AsSeBr (P21/m)

This crystal was derived from AsSeCl (P21/m) by replacing Cl by Br.

We optimised the atoms and lattice with plane-wave r2SCAN+D3(BJ) in our DFT code, keeping the symmetry. For comparison we relaxed it with the hybrid HSE06+D3(BJ) (our DFT code) and rVV10 (our DFT code).

Computing times, on virtual CPUs of a shared Intel Xeon server
Method | k-points | One run
r2SCAN+D3(BJ) (our DFT code) | 4×7×4 | 69 s on 1 CPU
r2SCAN+D3(BJ) (VASP) | 4×7×4 | not given
rVV10 (our DFT code) | 4×7×4 | 46 s on 1 CPU
r2SCAN (VASP) | 4×7×4 | not given
TASK (GPAW) | 4×7×4 | not given
CAM-B3LYP (our DFT code) | 2×4×3 | 67 s on 1 CPU
HSE06+D3(BJ) (our DFT code) | 3×5×3 | 77 s on 1 CPU
RPA@r2SCAN (VASP) | n/a | not given
One run is the wall time to compute the 6-atom cell from scratch, at fixed geometry with those k-points, plus any analysis of its bands, orbitals and charges, which differs between methods. Semilocal runs correct the energies, forces and stresses of HSE06+D3(BJ) (our DFT code) for a coarse k-mesh, and a single run's time leaves them out. The RPA's time for a cell covers about twenty starts of its program, on the primitive cell and several k-meshes, which count as one run.

The formation energy's elemental references include the Br2 molecule. HSE06+D3(BJ) (our DFT code): In tests on layered crystals, this functional made a layer's own lattice about 1% too small, and put the layers about 3% too close. The HSE06+D3(BJ) k-mesh is coarse, which can put its gap about 0.05 eV off.

The crystal is monoclinic (P21/m). Its primitive cell in JSON:
{"lattice_angstrom": [[6.616, 0.0, 0.4028], [0.0, 3.7838, 0.0], [-0.5072, 0.0, 6.3537]], "species": ["Br", "Br", "As", "As", "Se", "Se"], "fractional": [[0.6039, 0.75, 0.7754], [0.3961, 0.25, 0.2246], [0.2254, 0.75, 0.4977], [0.7746, 0.25, 0.5023], [0.9184, 0.75, 0.2673], [0.0816, 0.25, 0.7327]]}

Property | r2SCAN+D3(BJ) | HSE06+D3(BJ) | rVV10
Band gap (eV) | 1.23 | 1.53 | 0.92
Formation energy (eV/atom) | −0.380 | −0.358 | −0.420
Volume per atom (Å³) | 26.64 | 25.26 | 27.24
Bulk modulus (GPa) | n/a | 26 | 26
Harmonic-mean electron mass (m_e) | n/a | n/a | 0.217
Harmonic-mean hole mass (m_e) | 1.14 | 1.04 | 1.01

In r2SCAN+D3(BJ) the gap is indirect; the valence edge is mainly Se p; the conduction edge is mainly As p and Br p. CAM-B3LYP typically makes a semiconductor's gap 2.5 eV too wide. The hybrid CAM-B3LYP in our DFT code disagrees on the band gap, giving 3.88 eV. TASK in the program GPAW disagrees on the harmonic-mean electron mass, giving 0.577 m_e.

At 0 K, r2SCAN+D3(BJ) finds no imaginary vibration at the zone centre. The RPA's numerical error is about 5 meV per atom in a crystal with a clear gap and 15 in one without, or at times three times that, so it doesn't resolve smaller differences. In RPA@r2SCAN (VASP), at the r2SCAN+D3(BJ) geometry, this crystal's formation energy from the elements is −0.318 eV/atom.